Relaxed structures: MnFe2Ni

One point defect at a time was put into MnFe2Ni: Mn vacancy; Ni-on-Fe antisite (next to 9 Fe and 3 Mn); Fe-on-Ni antisite. The perfect cell has 36 atoms. Its lattice was held, and the atoms relaxed.

MnFe2Ni (P3m1), spin-polarized, relaxed in r2SCAN:
{"group": "P3m1", "cell": {"a": 2.602, "c": 8.42}, "sites": [["Fe", "1a", 0, 0, 0.509], ["Fe", "1c", "2/3", "1/3", 0.2518], ["Mn", "1a", 0, 0, 0.9915], ["Ni", "1c", "2/3", "1/3", 0.7477]]}

MnFe2Ni (P3m1), spin-polarized, relaxed in PBEsol:
{"group": "P3m1", "cell": {"a": 2.442, "c": 7.856}, "sites": [["Fe", "1a", 0, 0, 0.494], ["Fe", "1c", "2/3", "1/3", 0.2477], ["Mn", "1a", 0, 0, 0.0071], ["Ni", "1c", "2/3", "1/3", 0.7512]]}

A neutral Mn vacancy in MnFe2Ni (P3m1), 36-atom cell, spin-polarized, relaxed in r2SCAN (doubtful: the cells may differ in a second way, such as a distortion that only some of them made, so their differences needn't come from the stated change):
{"group": "R3m", "cell": {"a": 7.807, "c": 25.261}, "sites": [["Fe", "3a", 0, 0, 0.1685], ["Fe", "3a", 0, 0, 0.4965], ["Fe", "3a", 0, 0, 0.8299], ["Fe", "9b", 0.1054, 0.5527, 0.5805], ["Fe", "9b", 0.1086, 0.5543, 0.2493], ["Fe", "9b", 0.1104, 0.2208, 0.2518], ["Fe", "18c", 0.0001, 0.3299, 0.4963], ["Mn", "3a", 0, 0, 0.3373], ["Mn", "3a", 0, 0, 0.6689], ["Mn", "18c", 0.0074, 0.3387, 0.6703], ["Ni", "9b", 0.1056, 0.2112, 0.0843], ["Ni", "9b", 0.109, 0.5545, 0.0835], ["Ni", "9b", 0.1107, 0.5553, 0.418]]}

A neutral Mn vacancy in MnFe2Ni (P3m1), 36-atom cell, spin-polarized, relaxed in PBEsol (doubtful):
{"group": "R3m", "cell": {"a": 7.326, "c": 23.568}, "sites": [["Fe", "3a", 0, 0, 0.1694], ["Fe", "3a", 0, 0, 0.5021], ["Fe", "3a", 0, 0, 0.8349], ["Fe", "9b", 0.1095, 0.219, 0.9179], ["Fe", "9b", 0.1102, 0.5551, 0.2505], ["Fe", "9b", 0.111, 0.222, 0.251], ["Fe", "18c", 0.0026, 0.3355, 0.8354], ["Mn", "3a", 0, 0, 0.3311], ["Mn", "3a", 0, 0, 0.6635], ["Mn", "18c", 0.0012, 0.3317, 0.9978], ["Ni", "9b", 0.1094, 0.2187, 0.0822], ["Ni", "9b", 0.1104, 0.5552, 0.0834], ["Ni", "9b", 0.1108, 0.5554, 0.4155]]}

A neutral Ni-on-Fe antisite (next to 9 Fe and 3 Mn) in MnFe2Ni (P3m1), 36-atom cell, spin-polarized, relaxed in r2SCAN (doubtful: the cells may differ in a second way, such as a distortion that only some of them made, so their differences needn't come from the stated change):
{"group": "R3m", "cell": {"a": 7.807, "c": 25.261}, "sites": [["Fe", "3a", 0, 0, 0.0284], ["Fe", "3a", 0, 0, 0.6907], ["Fe", "9b", 0.2134, 0.1067, 0.2772], ["Fe", "9b", 0.2159, 0.4317, 0.6089], ["Fe", "9b", 0.222, 0.4439, 0.2721], ["Fe", "18c", 0.0012, 0.3391, 0.3603], ["Mn", "9b", 0.221, 0.1105, 0.114], ["Mn", "9b", 0.2219, 0.4437, 0.1134], ["Mn", "9b", 0.222, 0.4441, 0.4473], ["Ni", "3a", 0, 0, 0.1961], ["Ni", "3a", 0, 0, 0.3632], ["Ni", "3a", 0, 0, 0.5272], ["Ni", "3a", 0, 0, 0.8627], ["Ni", "18c", 0.001, 0.3372, 0.5286]]}

A neutral Ni-on-Fe antisite (next to 9 Fe and 3 Mn) in MnFe2Ni (P3m1), 36-atom cell, spin-polarized, relaxed in PBEsol:
{"group": "R3m", "cell": {"a": 7.326, "c": 23.568}, "sites": [["Fe", "3a", 0, 0, 0.0284], ["Fe", "3a", 0, 0, 0.6956], ["Fe", "9b", 0.2203, 0.1102, 0.6133], ["Fe", "9b", 0.2207, 0.4414, 0.9457], ["Fe", "9b", 0.2221, 0.111, 0.946], ["Fe", "18c", 0.0024, 0.3336, 0.6956], ["Mn", "9b", 0.2216, 0.1108, 0.7754], ["Mn", "9b", 0.2216, 0.1108, 0.1091], ["Mn", "9b", 0.2217, 0.4434, 0.1092], ["Ni", "3a", 0, 0, 0.194], ["Ni", "3a", 0, 0, 0.3618], ["Ni", "3a", 0, 0, 0.5274], ["Ni", "3a", 0, 0, 0.8603], ["Ni", "18c", 0.0004, 0.3337, 0.1938]]}

A neutral Fe-on-Ni antisite in MnFe2Ni (P3m1), 36-atom cell, spin-polarized, relaxed in r2SCAN (doubtful: the cells may differ in a second way, such as a distortion that only some of them made, so their differences needn't come from the stated change):
{"group": "R3m", "cell": {"a": 7.807, "c": 25.261}, "sites": [["Fe", "3a", 0, 0, 0.0207], ["Fe", "3a", 0, 0, 0.199], ["Fe", "3a", 0, 0, 0.3657], ["Fe", "3a", 0, 0, 0.6864], ["Fe", "9b", 0.2198, 0.4396, 0.2727], ["Fe", "9b", 0.2208, 0.4415, 0.9475], ["Fe", "9b", 0.2217, 0.4435, 0.6054], ["Fe", "18c", 0.003, 0.334, 0.0284], ["Mn", "9b", 0.2216, 0.1108, 0.1115], ["Mn", "9b", 0.2218, 0.4437, 0.4458], ["Mn", "9b", 0.2222, 0.4444, 0.1168], ["Ni", "3a", 0, 0, 0.5304], ["Ni", "3a", 0, 0, 0.86], ["Ni", "18c", 0.008, 0.3354, 0.8614]]}

A neutral Fe-on-Ni antisite in MnFe2Ni (P3m1), 36-atom cell, spin-polarized, relaxed in PBEsol:
{"group": "R3m", "cell": {"a": 7.326, "c": 23.568}, "sites": [["Fe", "3a", 0, 0, 0.0292], ["Fe", "3a", 0, 0, 0.1947], ["Fe", "3a", 0, 0, 0.3613], ["Fe", "3a", 0, 0, 0.6947], ["Fe", "9b", 0.2202, 0.1101, 0.2804], ["Fe", "9b", 0.2207, 0.4415, 0.2796], ["Fe", "9b", 0.2221, 0.4441, 0.613], ["Fe", "18c", 0.0006, 0.3335, 0.0283], ["Mn", "9b", 0.2217, 0.4435, 0.1089], ["Mn", "9b", 0.222, 0.444, 0.4419], ["Mn", "9b", 0.2221, 0.4442, 0.7755], ["Ni", "3a", 0, 0, 0.5273], ["Ni", "3a", 0, 0, 0.8605], ["Ni", "18c", 0.0012, 0.3342, 0.8608]]}
